Relaxed structures: SrSnPb2

Hydrostatic pressure was applied to SrSnPb2. The atoms and the lattice relaxed at each pressure.

SrSnPb2 (P4/mmm), unstable to distortion according to a learned potential, relaxed in r2SCAN (VASP):
{"group": "P4/mmm", "cell": {"a": 4.956, "c": 4.965}, "sites": [["Pb", "2e", 0, 0.5, 0.5], ["Sn", "1c", 0.5, 0.5, 0], ["Sr", "1a", 0, 0, 0]]}

SrSnPb2 (P4/mmm), unstable to distortion according to a learned potential, relaxed in PBEsol (VASP):
{"group": "P4/mmm", "cell": {"a": 4.886, "c": 4.902}, "sites": [["Pb", "2e", 0, 0.5, 0.5], ["Sn", "1c", 0.5, 0.5, 0], ["Sr", "1a", 0, 0, 0]]}

SrSnPb2 (P4/mmm), unstable to distortion according to a learned potential, relaxed in PBE+D3(BJ) (CP2K):
{"group": "P4/mmm", "cell": {"a": 4.949, "c": 4.985}, "sites": [["Pb", "2e", 0, 0.5, 0.5], ["Sn", "1c", 0.5, 0.5, 0], ["Sr", "1a", 0, 0, 0]]}

SrSnPb2 (P4/mmm), at 0.5 GPa, relaxed in r2SCAN (VASP):
{"group": "P4/mmm", "cell": {"a": 4.939, "c": 4.94}, "sites": [["Pb", "2e", 0, 0.5, 0.5], ["Sn", "1c", 0.5, 0.5, 0], ["Sr", "1a", 0, 0, 0]]}

SrSnPb2 (P4/mmm), at 0.5 GPa, relaxed in PBE (Quantum ESPRESSO):
{"group": "P4/mmm", "cell": {"a": 4.965, "c": 4.997}, "sites": [["Pb", "2e", 0, 0.5, 0.5], ["Sn", "1c", 0.5, 0.5, 0], ["Sr", "1a", 0, 0, 0]]}

SrSnPb2 (P4/mmm), at 0.5 GPa, relaxed in PBEsol (VASP):
{"group": "P4/mmm", "cell": {"a": 4.87, "c": 4.879}, "sites": [["Pb", "2e", 0, 0.5, 0.5], ["Sn", "1c", 0.5, 0.5, 0], ["Sr", "1a", 0, 0, 0]]}

SrSnPb2 (P4/mmm), at 0.5 GPa, relaxed in PBE+D3(BJ) (CP2K):
{"group": "P4/mmm", "cell": {"a": 4.93, "c": 4.96}, "sites": [["Pb", "2e", 0, 0.5, 0.5], ["Sn", "1c", 0.5, 0.5, 0], ["Sr", "1a", 0, 0, 0]]}

SrSnPb2 (P4/mmm), at 1 GPa, relaxed in r2SCAN (VASP):
{"group": "P4/mmm", "cell": {"a": 4.922, "c": 4.916}, "sites": [["Pb", "2e", 0, 0.5, 0.5], ["Sn", "1c", 0.5, 0.5, 0], ["Sr", "1a", 0, 0, 0]]}

SrSnPb2 (P4/mmm), at 1 GPa, relaxed in PBE (Quantum ESPRESSO):
{"group": "P4/mmm", "cell": {"a": 4.945, "c": 4.973}, "sites": [["Pb", "2e", 0, 0.5, 0.5], ["Sn", "1c", 0.5, 0.5, 0], ["Sr", "1a", 0, 0, 0]]}

SrSnPb2 (P4/mmm), at 1 GPa, relaxed in PBEsol (VASP):
{"group": "P4/mmm", "cell": {"a": 4.854, "c": 4.857}, "sites": [["Pb", "2e", 0, 0.5, 0.5], ["Sn", "1c", 0.5, 0.5, 0], ["Sr", "1a", 0, 0, 0]]}

SrSnPb2 (P4/mmm), at 1 GPa, relaxed in PBE+D3(BJ) (CP2K):
{"group": "P4/mmm", "cell": {"a": 4.913, "c": 4.937}, "sites": [["Pb", "2e", 0, 0.5, 0.5], ["Sn", "1c", 0.5, 0.5, 0], ["Sr", "1a", 0, 0, 0]]}

SrSnPb2 (P4/mmm), at 1.5 GPa, relaxed in r2SCAN (VASP):
{"group": "P4/mmm", "cell": {"a": 4.906, "c": 4.894}, "sites": [["Pb", "2e", 0, 0.5, 0.5], ["Sn", "1c", 0.5, 0.5, 0], ["Sr", "1a", 0, 0, 0]]}

SrSnPb2 (P4/mmm), at 1.5 GPa, relaxed in PBE (Quantum ESPRESSO):
{"group": "P4/mmm", "cell": {"a": 4.927, "c": 4.95}, "sites": [["Pb", "2e", 0, 0.5, 0.5], ["Sn", "1c", 0.5, 0.5, 0], ["Sr", "1a", 0, 0, 0]]}

SrSnPb2 (P4/mmm), at 1.5 GPa, relaxed in PBEsol (VASP):
{"group": "P4/mmm", "cell": {"a": 4.84, "c": 4.836}, "sites": [["Pb", "2e", 0, 0.5, 0.5], ["Sn", "1c", 0.5, 0.5, 0], ["Sr", "1a", 0, 0, 0]]}

SrSnPb2 (P4/mmm), at 1.5 GPa, relaxed in PBE+D3(BJ) (CP2K):
{"group": "P4/mmm", "cell": {"a": 4.897, "c": 4.914}, "sites": [["Pb", "2e", 0, 0.5, 0.5], ["Sn", "1c", 0.5, 0.5, 0], ["Sr", "1a", 0, 0, 0]]}
